Relaxed structures: RhLi7

In RhLi7, every Li atom was replaced by Ni, Cu or Pt. Each began in the structure of RhLi7, and the atoms and the lattice relaxed within its symmetry.

RhLi7 (Fm-3m), relaxed in GAM (VASP):
{"group": "Fm-3m", "cell": {"a": 8.105}, "sites": [["Li", "4b", 0, 0, 0.5], ["Li", "24d", 0, 0.25, 0.25], ["Rh", "4a", 0, 0, 0]]}

RhLi7 (Fm-3m), relaxed in r2SCAN (GPAW):
{"group": "Fm-3m", "cell": {"a": 7.968}, "sites": [["Li", "4b", 0, 0, 0.5], ["Li", "24d", 0, 0.25, 0.25], ["Rh", "4a", 0, 0, 0]]}

RhNi7 (Fm-3m), spin-polarized, relaxed in GAM (VASP):
{"group": "Fm-3m", "cell": {"a": 7.181}, "sites": [["Ni", "4b", 0, 0, 0.5], ["Ni", "24d", 0, 0.25, 0.25], ["Rh", "4a", 0, 0, 0]]}

RhCu7 (Fm-3m), relaxed in PBEsol (VASP):
{"group": "Fm-3m", "cell": {"a": 7.212}, "sites": [["Cu", "4b", 0, 0, 0.5], ["Cu", "24d", 0, 0.25, 0.25], ["Rh", "4a", 0, 0, 0]]}

RhCu7 (Fm-3m), relaxed in GAM (VASP):
{"group": "Fm-3m", "cell": {"a": 7.44}, "sites": [["Cu", "4b", 0, 0, 0.5], ["Cu", "24d", 0, 0.25, 0.25], ["Rh", "4a", 0, 0, 0]]}

RhCu7 (Fm-3m), relaxed in r2SCAN (GPAW):
{"group": "Fm-3m", "cell": {"a": 7.261}, "sites": [["Cu", "4b", 0, 0, 0.5], ["Cu", "24d", 0, 0.25, 0.25], ["Rh", "4a", 0, 0, 0]]}

RhPt7 (Fm-3m), relaxed in PBEsol (VASP):
{"group": "Fm-3m", "cell": {"a": 7.799}, "sites": [["Pt", "4b", 0, 0, 0.5], ["Pt", "24d", 0, 0.25, 0.25], ["Rh", "4a", 0, 0, 0]]}

RhPt7 (Fm-3m), relaxed in GAM (VASP):
{"group": "Fm-3m", "cell": {"a": 7.933}, "sites": [["Pt", "4b", 0, 0, 0.5], ["Pt", "24d", 0, 0.25, 0.25], ["Rh", "4a", 0, 0, 0]]}

RhPt7 (Fm-3m), relaxed in r2SCAN (GPAW):
{"group": "Fm-3m", "cell": {"a": 7.87}, "sites": [["Pt", "4b", 0, 0, 0.5], ["Pt", "24d", 0, 0.25, 0.25], ["Rh", "4a", 0, 0, 0]]}

RhPt7 (Fm-3m), held on the lattice of RhLi7, relaxed in PBEsol (VASP):
{"group": "Fm-3m", "cell": {"a": 7.857}, "sites": [["Pt", "4b", 0, 0, 0.5], ["Pt", "24d", 0, 0.25, 0.25], ["Rh", "4a", 0, 0, 0]]}

RhPt7 (Fm-3m), held on the lattice of RhLi7, relaxed in GAM (VASP):
{"group": "Fm-3m", "cell": {"a": 8.105}, "sites": [["Pt", "4b", 0, 0, 0.5], ["Pt", "24d", 0, 0.25, 0.25], ["Rh", "4a", 0, 0, 0]]}

RhPt7 (Fm-3m), held on the lattice of RhLi7, relaxed in r2SCAN (GPAW):
{"group": "Fm-3m", "cell": {"a": 7.967}, "sites": [["Pt", "4b", 0, 0, 0.5], ["Pt", "24d", 0, 0.25, 0.25], ["Rh", "4a", 0, 0, 0]]}
